Na3AsS4 (P-421c)

Na3AsS4 was derived from Na3AsSe4 (P-421c; itself made from Na3PS4 by substitution) by replacing Se by S.

How was it computed?
We optimised the atoms and lattice with plane-wave PBE in GPAW, keeping the symmetry. We then ran the hybrid HSE06@PBE (GPAW) on the result.

Computing times, on virtual CPUs of a shared server
Method | k-points | One run
PBE (GPAW) | 5×5×4 | 3.2 min on 2 CPUs
HSE06@PBE (GPAW) | 3×3×3 | 3.2 min on 4 CPUs
One run is the wall time to compute the 16-atom cell from scratch, at fixed geometry with those k-points, plus any analysis of its bands, orbitals and charges, which differs between methods.

The formation energy's elemental references include the S8 molecule.

Where are the atoms?
The crystal is tetragonal (P-421c). Its primitive cell in fractional coordinates:
a, b, c = 7.101, 7.101, 7.213 Å; α, β, γ = 90°, 90°, 90°
Na 0 0.5 0.4279
Na 0.5 0 0.5721
Na 0.5 0 0.0721
Na 0 0.5 0.9279
Na 0 0 0
Na 0.5 0.5 0.5
As 0 0 0.5
As 0.5 0.5 0
S 0.3037 0.3379 0.1747
S 0.3379 0.6963 0.8253
S 0.6621 0.3037 0.8253
S 0.8037 0.1621 0.3253
S 0.1963 0.8379 0.3253
S 0.6963 0.6621 0.1747
S 0.1621 0.1963 0.6747
S 0.8379 0.8037 0.6747

What does the calculation predict?
Property | Method and value
Band gap (eV) | PBE gives 1.49, HSE06@PBE gives 2.54
Formation energy (eV/atom) | PBE gives −0.770
Volume per atom (Å³) | PBE gives 22.73
Harmonic-mean electron mass (m_e) | PBE gives 0.642

In PBE the gap is direct; the valence edge is mainly S p; the conduction edge is mainly S p and As s.

What has been measured?
The measured lattice constant a is 7.0408 Å at 298 K (Alders, 2022), while PBE gives 7.101 Å. The measured lattice constant c is 7.1417 Å at 298 K (Alders, 2022), while PBE gives 7.213 Å. The measured volume per atom is 22.13 Å³ at 298 K (Alders, 2022), while PBE gives 22.73 Å³.

What is known of its stability?
At 0 K, the machine-learned potential SevenNet-l3i5 finds it unstable against strain.